Relaxed structures: LaIrZn

A uniaxial stress strained LaIrZn along [1-100]. Positive strain is tensile. The atoms and the rest of the lattice relaxed, so that the only stress is the imposed one.

LaIrZn (P-6m2), relaxed in SOGGA (VASP):
{"group": "P-6m2", "cell": {"a": 4.31, "c": 3.909}, "sites": [["Ir", "1d", "1/3", "2/3", 0.5], ["La", "1a", 0, 0, 0], ["Zn", "1f", "2/3", "1/3", 0.5]]}

LaIrZn (P-6m2), relaxed in r2SCAN+SOC (our DFT code):
{"group": "P-6m2", "cell": {"a": 4.33, "c": 4.063}, "sites": [["Ir", "1d", "1/3", "2/3", 0.5], ["La", "1a", 0, 0, 0], ["Zn", "1f", "2/3", "1/3", 0.5]]}

LaIrZn (P-6m2), relaxed in HSE06 (our DFT code):
{"group": "P-6m2", "cell": {"a": 4.359, "c": 4.008}, "sites": [["Ir", "1d", "1/3", "2/3", 0.5], ["La", "1a", 0, 0, 0], ["Zn", "1f", "2/3", "1/3", 0.5]]}

LaIrZn (P-6m2), relaxed in HSEsol (our DFT code):
{"group": "P-6m2", "cell": {"a": 4.319, "c": 3.962}, "sites": [["Ir", "1d", "1/3", "2/3", 0.5], ["La", "1a", 0, 0, 0], ["Zn", "1f", "2/3", "1/3", 0.5]]}

LaIrZn (P-6m2), relaxed in rev-vdW-DF2 (CP2K):
{"group": "P-6m2", "cell": {"a": 4.372, "c": 4.012}, "sites": [["Ir", "1d", "1/3", "2/3", 0.5], ["La", "1a", 0, 0, 0], ["Zn", "1f", "2/3", "1/3", 0.5]]}

LaIrZn (P-6m2), +0.8% uniaxial strain along [1-100], relaxed in r2SCAN (our DFT code):
{"group": "Amm2", "cell": {"a": 4.057, "b": 4.297, "c": 7.565}, "sites": [["Ir", "2b", 0.5, 0, 0.6638], ["La", "2a", 0, 0, 0.0027], ["Zn", "2b", 0.5, 0, 0.3335]]}

LaIrZn (P-6m2), +0.8% uniaxial strain along [1-100], relaxed in PBEsol (our DFT code):
{"group": "Amm2", "cell": {"a": 3.952, "b": 4.281, "c": 7.532}, "sites": [["Ir", "2b", 0.5, 0, 0.6641], ["La", "2a", 0, 0, 0.0024], ["Zn", "2b", 0.5, 0, 0.3336]]}

LaIrZn (P-6m2), +0.8% uniaxial strain along [1-100], relaxed in LDA (VASP):
{"group": "Amm2", "cell": {"a": 3.918, "b": 4.253, "c": 7.483}, "sites": [["Ir", "2b", 0.5, 0, 0.6641], ["La", "2a", 0, 0, 0.0023], ["Zn", "2b", 0.5, 0, 0.3336]]}

LaIrZn (P-6m2), +0.8% uniaxial strain along [1-100], relaxed in SOGGA (VASP):
{"group": "Amm2", "cell": {"a": 3.908, "b": 4.278, "c": 7.525}, "sites": [["Ir", "2b", 0.5, 0, 0.6642], ["La", "2a", 0, 0, 0.0022], ["Zn", "2b", 0.5, 0, 0.3336]]}

LaIrZn (P-6m2), +0.8% uniaxial strain along [1-100], relaxed in r2SCAN+SOC (our DFT code):
{"group": "Amm2", "cell": {"a": 4.064, "b": 4.296, "c": 7.561}, "sites": [["Ir", "2b", 0.5, 0, 0.664], ["La", "2a", 0, 0, 0.0024], ["Zn", "2b", 0.5, 0, 0.3336]]}

LaIrZn (P-6m2), +0.8% uniaxial strain along [1-100], relaxed in HSE06 (our DFT code):
{"group": "Amm2", "cell": {"a": 4.015, "b": 4.316, "c": 7.611}, "sites": [["Ir", "2b", 0.5, 0, 0.6634], ["La", "2a", 0, 0, 0.0029], ["Zn", "2b", 0.5, 0, 0.3336]]}

LaIrZn (P-6m2), +0.8% uniaxial strain along [1-100], relaxed in HSEsol (our DFT code):
{"group": "Amm2", "cell": {"a": 3.966, "b": 4.28, "c": 7.54}, "sites": [["Ir", "2b", 0.5, 0, 0.6638], ["La", "2a", 0, 0, 0.0026], ["Zn", "2b", 0.5, 0, 0.3337]]}

LaIrZn (P-6m2), +0.8% uniaxial strain along [1-100], relaxed in rev-vdW-DF2 (CP2K):
{"group": "Amm2", "cell": {"a": 4.011, "b": 4.34, "c": 7.633}, "sites": [["Ir", "2b", 0.5, 0, 0.6643], ["La", "2a", 0, 0, 0.002], ["Zn", "2b", 0.5, 0, 0.3337]]}

LaIrZn (P-6m2), +1.6% uniaxial strain along [1-100], relaxed in r2SCAN (our DFT code):
{"group": "Amm2", "cell": {"a": 4.061, "b": 4.26, "c": 7.625}, "sites": [["Ir", "2b", 0.5, 0, 0.6608], ["La", "2a", 0, 0, 0.0055], ["Zn", "2b", 0.5, 0, 0.3337]]}

LaIrZn (P-6m2), +1.6% uniaxial strain along [1-100], relaxed in PBEsol (our DFT code):
{"group": "Amm2", "cell": {"a": 3.954, "b": 4.246, "c": 7.592}, "sites": [["Ir", "2b", 0.5, 0, 0.6614], ["La", "2a", 0, 0, 0.0049], ["Zn", "2b", 0.5, 0, 0.3338]]}

LaIrZn (P-6m2), +1.6% uniaxial strain along [1-100], relaxed in LDA (VASP):
{"group": "Amm2", "cell": {"a": 3.92, "b": 4.219, "c": 7.543}, "sites": [["Ir", "2b", 0.5, 0, 0.6614], ["La", "2a", 0, 0, 0.0047], ["Zn", "2b", 0.5, 0, 0.3338]]}

LaIrZn (P-6m2), +1.6% uniaxial strain along [1-100], relaxed in SOGGA (VASP):
{"group": "Amm2", "cell": {"a": 3.909, "b": 4.244, "c": 7.585}, "sites": [["Ir", "2b", 0.5, 0, 0.6617], ["La", "2a", 0, 0, 0.0045], ["Zn", "2b", 0.5, 0, 0.3338]]}

LaIrZn (P-6m2), +1.6% uniaxial strain along [1-100], relaxed in r2SCAN+SOC (our DFT code):
{"group": "Amm2", "cell": {"a": 4.067, "b": 4.26, "c": 7.621}, "sites": [["Ir", "2b", 0.5, 0, 0.6612], ["La", "2a", 0, 0, 0.0051], ["Zn", "2b", 0.5, 0, 0.3337]]}

LaIrZn (P-6m2), +1.6% uniaxial strain along [1-100], relaxed in HSE06 (our DFT code):
{"group": "Amm2", "cell": {"a": 4.025, "b": 4.271, "c": 7.671}, "sites": [["Ir", "2b", 0.5, 0, 0.6601], ["La", "2a", 0, 0, 0.006], ["Zn", "2b", 0.5, 0, 0.3339]]}

LaIrZn (P-6m2), +1.6% uniaxial strain along [1-100], relaxed in HSEsol (our DFT code):
{"group": "Amm2", "cell": {"a": 3.977, "b": 4.236, "c": 7.6}, "sites": [["Ir", "2b", 0.5, 0, 0.6606], ["La", "2a", 0, 0, 0.0055], ["Zn", "2b", 0.5, 0, 0.3339]]}

LaIrZn (P-6m2), +1.6% uniaxial strain along [1-100], relaxed in rev-vdW-DF2 (CP2K):
{"group": "Amm2", "cell": {"a": 4.011, "b": 4.308, "c": 7.693}, "sites": [["Ir", "2b", 0.5, 0, 0.6619], ["La", "2a", 0, 0, 0.0041], ["Zn", "2b", 0.5, 0, 0.334]]}

LaIrZn (P-6m2), +2.4% uniaxial strain along [1-100], relaxed in r2SCAN (our DFT code):
{"group": "Amm2", "cell": {"a": 4.068, "b": 4.221, "c": 7.685}, "sites": [["Ir", "2b", 0.5, 0, 0.6577], ["La", "2a", 0, 0, 0.0086], ["Zn", "2b", 0.5, 0, 0.3337]]}

LaIrZn (P-6m2), +2.4% uniaxial strain along [1-100], relaxed in PBEsol (our DFT code):
{"group": "Amm2", "cell": {"a": 3.96, "b": 4.209, "c": 7.652}, "sites": [["Ir", "2b", 0.5, 0, 0.6585], ["La", "2a", 0, 0, 0.0076], ["Zn", "2b", 0.5, 0, 0.3339]]}

LaIrZn (P-6m2), +2.4% uniaxial strain along [1-100], relaxed in LDA (VASP):
{"group": "Amm2", "cell": {"a": 3.925, "b": 4.182, "c": 7.602}, "sites": [["Ir", "2b", 0.5, 0, 0.6586], ["La", "2a", 0, 0, 0.0074], ["Zn", "2b", 0.5, 0, 0.334]]}

LaIrZn (P-6m2), +2.4% uniaxial strain along [1-100], relaxed in SOGGA (VASP):
{"group": "Amm2", "cell": {"a": 3.914, "b": 4.209, "c": 7.645}, "sites": [["Ir", "2b", 0.5, 0, 0.659], ["La", "2a", 0, 0, 0.007], ["Zn", "2b", 0.5, 0, 0.334]]}

LaIrZn (P-6m2), +2.4% uniaxial strain along [1-100], relaxed in r2SCAN+SOC (our DFT code):
{"group": "Amm2", "cell": {"a": 4.072, "b": 4.223, "c": 7.681}, "sites": [["Ir", "2b", 0.5, 0, 0.6583], ["La", "2a", 0, 0, 0.0078], ["Zn", "2b", 0.5, 0, 0.3339]]}

LaIrZn (P-6m2), +2.4% uniaxial strain along [1-100], relaxed in HSE06 (our DFT code):
{"group": "Amm2", "cell": {"a": 4.031, "b": 4.234, "c": 7.732}, "sites": [["Ir", "2b", 0.5, 0, 0.6572], ["La", "2a", 0, 0, 0.0088], ["Zn", "2b", 0.5, 0, 0.334]]}

LaIrZn (P-6m2), +2.4% uniaxial strain along [1-100], relaxed in HSEsol (our DFT code):
{"group": "Amm2", "cell": {"a": 3.981, "b": 4.201, "c": 7.66}, "sites": [["Ir", "2b", 0.5, 0, 0.6578], ["La", "2a", 0, 0, 0.0081], ["Zn", "2b", 0.5, 0, 0.3341]]}

LaIrZn (P-6m2), +2.4% uniaxial strain along [1-100], relaxed in rev-vdW-DF2 (CP2K):
{"group": "Amm2", "cell": {"a": 4.014, "b": 4.275, "c": 7.754}, "sites": [["Ir", "2b", 0.5, 0, 0.6595], ["La", "2a", 0, 0, 0.0063], ["Zn", "2b", 0.5, 0, 0.3342]]}

LaIrZn (P-6m2), +2.4% uniaxial strain along [1-100], other dimensions held, relaxed in r2SCAN (our DFT code):
{"group": "Amm2", "cell": {"a": 4.056, "b": 4.333, "c": 7.685}, "sites": [["Ir", "2b", 0.5, 0, 0.662], ["La", "2a", 0, 0, 0.0045], ["Zn", "2b", 0.5, 0, 0.3335]]}

LaIrZn (P-6m2), +2.4% uniaxial strain along [1-100], other dimensions held, relaxed in PBEsol (our DFT code):
{"group": "Amm2", "cell": {"a": 3.952, "b": 4.314, "c": 7.652}, "sites": [["Ir", "2b", 0.5, 0, 0.6624], ["La", "2a", 0, 0, 0.004], ["Zn", "2b", 0.5, 0, 0.3336]]}

LaIrZn (P-6m2), +2.4% uniaxial strain along [1-100], other dimensions held, relaxed in LDA (VASP):
{"group": "Amm2", "cell": {"a": 3.918, "b": 4.286, "c": 7.602}, "sites": [["Ir", "2b", 0.5, 0, 0.6624], ["La", "2a", 0, 0, 0.0039], ["Zn", "2b", 0.5, 0, 0.3336]]}

LaIrZn (P-6m2), +2.4% uniaxial strain along [1-100], other dimensions held, relaxed in SOGGA (VASP):
{"group": "Amm2", "cell": {"a": 3.909, "b": 4.31, "c": 7.645}, "sites": [["Ir", "2b", 0.5, 0, 0.6626], ["La", "2a", 0, 0, 0.0038], ["Zn", "2b", 0.5, 0, 0.3336]]}

LaIrZn (P-6m2), +2.4% uniaxial strain along [1-100], other dimensions held, relaxed in r2SCAN+SOC (our DFT code):
{"group": "Amm2", "cell": {"a": 4.063, "b": 4.33, "c": 7.681}, "sites": [["Ir", "2b", 0.5, 0, 0.6623], ["La", "2a", 0, 0, 0.0041], ["Zn", "2b", 0.5, 0, 0.3336]]}

LaIrZn (P-6m2), +2.4% uniaxial strain along [1-100], other dimensions held, relaxed in HSE06 (our DFT code):
{"group": "Amm2", "cell": {"a": 4.009, "b": 4.359, "c": 7.732}, "sites": [["Ir", "2b", 0.5, 0, 0.662], ["La", "2a", 0, 0, 0.0044], ["Zn", "2b", 0.5, 0, 0.3336]]}

LaIrZn (P-6m2), +2.4% uniaxial strain along [1-100], other dimensions held, relaxed in HSEsol (our DFT code):
{"group": "Amm2", "cell": {"a": 3.962, "b": 4.319, "c": 7.66}, "sites": [["Ir", "2b", 0.5, 0, 0.6623], ["La", "2a", 0, 0, 0.004], ["Zn", "2b", 0.5, 0, 0.3337]]}

LaIrZn (P-6m2), +2.4% uniaxial strain along [1-100], other dimensions held, relaxed in rev-vdW-DF2 (CP2K):
{"group": "Amm2", "cell": {"a": 4.012, "b": 4.372, "c": 7.754}, "sites": [["Ir", "2b", 0.5, 0, 0.6626], ["La", "2a", 0, 0, 0.0036], ["Zn", "2b", 0.5, 0, 0.3337]]}
